Relaxed structures: SrSnO3

In SrSnO3, one Sn atom in 6 was replaced by V, Fe or Ge. All runs used one cell of 30 atoms, in which the atoms and the lattice relaxed.

SrSnO3 (Imma), relaxed in r2SCAN (our DFT code):
{"group": "Imma", "cell": {"a": 5.717, "b": 8.05, "c": 5.763}, "sites": [["O", "4e", 0, 0.25, 0.0732], ["O", "8g", 0.25, 0.0402, 0.75], ["Sn", "4a", 0, 0, 0], ["Sr", "4e", 0, 0.25, 0.5073]]}

SrSnO3 (Imma), relaxed in SG4 (VASP):
{"group": "Imma", "cell": {"a": 5.72, "b": 8.056, "c": 5.773}, "sites": [["O", "4e", 0, 0.25, 0.0787], ["O", "8g", 0.25, 0.0439, 0.75], ["Sn", "4a", 0, 0, 0], ["Sr", "4e", 0, 0.25, 0.509]]}

V substituting for Sn in SrSnO3 (Imma), 1 in 6, spin-polarized, relaxed in r2SCAN (our DFT code):
{"group": "C2/m", "cell": {"a": 9.808, "b": 17.073, "c": 5.728, "beta": 125.71}, "sites": [["O", "4i", 0.2359, 0.5, 0.6807], ["O", "8j", 0.0303, 0.4189, 0.7755], ["O", "8j", 0.038, 0.0828, 0.7897], ["O", "8j", 0.04, 0.2505, 0.7896], ["O", "8j", 0.2497, 0.1639, 0.6784], ["Sn", "2a", 0, 0, 0], ["Sn", "4g", 0, 0.3343, 0], ["Sn", "4h", 0, 0.1666, 0.5], ["Sr", "4i", 0.2397, 0.5, 0.2356], ["Sr", "8j", 0.2444, 0.3364, 0.7515], ["V", "2d", 0, 0.5, 0.5]]}

V substituting for Sn in SrSnO3 (Imma), 1 in 6, spin-polarized, relaxed in PBEsol (our DFT code):
{"group": "C2/m", "cell": {"a": 9.795, "b": 17.035, "c": 5.721, "beta": 125.7}, "sites": [["O", "4i", 0.2357, 0.5, 0.7969], ["O", "8j", 0.0329, 0.4195, 0.2885], ["O", "8j", 0.0442, 0.0827, 0.2928], ["O", "8j", 0.0456, 0.2507, 0.2962], ["O", "8j", 0.2498, 0.1631, 0.8291], ["Sn", "2a", 0, 0, 0], ["Sn", "4g", 0, 0.3343, 0], ["Sn", "4h", 0, 0.1667, 0.5], ["Sr", "4i", 0.2388, 0.5, 0.2439], ["Sr", "8j", 0.2436, 0.3371, 0.734], ["V", "2d", 0, 0.5, 0.5]]}

V substituting for Sn in SrSnO3 (Imma), 1 in 6, spin-polarized, relaxed in HSE06 (our DFT code):
{"group": "C2/m", "cell": {"a": 9.787, "b": 17.048, "c": 5.711, "beta": 125.67}, "sites": [["O", "4i", 0.2351, 0.5, 0.6796], ["O", "8j", 0.0307, 0.4191, 0.7755], ["O", "8j", 0.038, 0.0828, 0.7899], ["O", "8j", 0.0403, 0.2506, 0.7897], ["O", "8j", 0.2498, 0.1638, 0.678], ["Sn", "2a", 0, 0, 0], ["Sn", "4g", 0, 0.3344, 0], ["Sn", "4h", 0, 0.1667, 0.5], ["Sr", "4i", 0.2396, 0.5, 0.235], ["Sr", "8j", 0.2444, 0.3365, 0.7519], ["V", "2d", 0, 0.5, 0.5]]}

Fe substituting for Sn in SrSnO3 (Imma), 1 in 6, spin-polarized, relaxed in r2SCAN (our DFT code):
{"group": "C2/m", "cell": {"a": 9.835, "b": 16.984, "c": 5.708, "beta": 125.21}, "sites": [["Fe", "2d", 0, 0.5, 0.5], ["O", "4i", 0.2471, 0.5, 0.8093], ["O", "8j", 0.0294, 0.4207, 0.2889], ["O", "8j", 0.0387, 0.0839, 0.2886], ["O", "8j", 0.0402, 0.2519, 0.2925], ["O", "8j", 0.249, 0.3364, 0.1804], ["Sn", "2a", 0, 0, 0], ["Sn", "4g", 0, 0.3342, 0], ["Sn", "4h", 0, 0.1672, 0.5], ["Sr", "4i", 0.2438, 0.5, 0.2477], ["Sr", "8j", 0.245, 0.3386, 0.7388]]}

Fe substituting for Sn in SrSnO3 (Imma), 1 in 6, spin-polarized, relaxed in PBEsol (our DFT code):
{"group": "C2/m", "cell": {"a": 9.811, "b": 16.98, "c": 5.711, "beta": 125.44}, "sites": [["Fe", "2d", 0, 0.5, 0.5], ["O", "4i", 0.2419, 0.5, 0.8075], ["O", "8j", 0.032, 0.4205, 0.2906], ["O", "8j", 0.0438, 0.0834, 0.2935], ["O", "8j", 0.0463, 0.2515, 0.298], ["O", "8j", 0.2497, 0.337, 0.1722], ["Sn", "2a", 0, 0, 0], ["Sn", "4g", 0, 0.334, 0], ["Sn", "4h", 0, 0.1671, 0.5], ["Sr", "4i", 0.2405, 0.5, 0.2453], ["Sr", "8j", 0.2437, 0.3391, 0.7351]]}

Fe substituting for Sn in SrSnO3 (Imma), 1 in 6, spin-polarized, relaxed in HSE06 (our DFT code):
{"group": "C2/m", "cell": {"a": 9.819, "b": 16.931, "c": 5.689, "beta": 124.84}, "sites": [["Fe", "2d", 0, 0.5, 0.5], ["O", "4i", 0.2483, 0, 0.1815], ["O", "8j", 0.0308, 0.4215, 0.2942], ["O", "8j", 0.0396, 0.2525, 0.293], ["O", "8j", 0.0401, 0.0845, 0.2905], ["O", "8j", 0.2476, 0.3377, 0.1798], ["Sn", "2a", 0, 0, 0], ["Sn", "4g", 0, 0.3345, 0], ["Sn", "4h", 0, 0.1673, 0.5], ["Sr", "4i", 0.2469, 0.5, 0.252], ["Sr", "8j", 0.2451, 0.3395, 0.7388]]}

Ge substituting for Sn in SrSnO3 (Imma), 1 in 6, relaxed in r2SCAN (our DFT code):
{"group": "C2/m", "cell": {"a": 9.802, "b": 16.996, "c": 5.706, "beta": 125.48}, "sites": [["Ge", "2d", 0, 0.5, 0.5], ["O", "4i", 0.2382, 0.5, 0.798], ["O", "8j", 0.0312, 0.4207, 0.2922], ["O", "8j", 0.0362, 0.0833, 0.2851], ["O", "8j", 0.0392, 0.2515, 0.29], ["O", "8j", 0.2493, 0.3367, 0.1811], ["Sn", "2a", 0, 0, 0], ["Sn", "4g", 0, 0.3355, 0], ["Sn", "4h", 0, 0.1674, 0.5], ["Sr", "4i", 0.2442, 0.5, 0.2482], ["Sr", "8j", 0.2458, 0.3373, 0.7398]]}

Ge substituting for Sn in SrSnO3 (Imma), 1 in 6, relaxed in PBEsol (our DFT code):
{"group": "C2/m", "cell": {"a": 9.794, "b": 16.978, "c": 5.709, "beta": 125.5}, "sites": [["Ge", "2d", 0, 0.5, 0.5], ["O", "4i", 0.2383, 0.5, 0.8059], ["O", "8j", 0.0357, 0.4206, 0.2967], ["O", "8j", 0.0419, 0.0832, 0.2912], ["O", "8j", 0.045, 0.2514, 0.2956], ["O", "8j", 0.2494, 0.3372, 0.1728], ["Sn", "2a", 0, 0, 0], ["Sn", "4g", 0, 0.3354, 0], ["Sn", "4h", 0, 0.1674, 0.5], ["Sr", "4i", 0.244, 0.5, 0.2498], ["Sr", "8j", 0.2455, 0.3377, 0.7373]]}

Ge substituting for Sn in SrSnO3 (Imma), 1 in 6, relaxed in SG4 (VASP):
{"group": "C2/m", "cell": {"a": 9.809, "b": 17.004, "c": 5.717, "beta": 125.5}, "sites": [["Ge", "2d", 0, 0.5, 0.5], ["O", "4i", 0.2381, 0.5, 0.8035], ["O", "8j", 0.0345, 0.4207, 0.2957], ["O", "8j", 0.0405, 0.0833, 0.2897], ["O", "8j", 0.0437, 0.2515, 0.2943], ["O", "8j", 0.2493, 0.3371, 0.1748], ["Sn", "2a", 0, 0, 0], ["Sn", "4g", 0, 0.3355, 0], ["Sn", "4h", 0, 0.1674, 0.5], ["Sr", "4i", 0.2441, 0.5, 0.2494], ["Sr", "8j", 0.2456, 0.3376, 0.7379]]}

Ge substituting for Sn in SrSnO3 (Imma), 1 in 6, relaxed in HSE06 (our DFT code):
{"group": "C2/m", "cell": {"a": 9.785, "b": 16.978, "c": 5.692, "beta": 125.46}, "sites": [["Ge", "2d", 0, 0.5, 0.5], ["O", "4i", 0.2381, 0.5, 0.7985], ["O", "8j", 0.0314, 0.4208, 0.2923], ["O", "8j", 0.0366, 0.0833, 0.2854], ["O", "8j", 0.0396, 0.2516, 0.2907], ["O", "8j", 0.2492, 0.3368, 0.1802], ["Sn", "2a", 0, 0, 0], ["Sn", "4g", 0, 0.3354, 0], ["Sn", "4h", 0, 0.1673, 0.5], ["Sr", "4i", 0.2438, 0.5, 0.2482], ["Sr", "8j", 0.2455, 0.3376, 0.739]]}
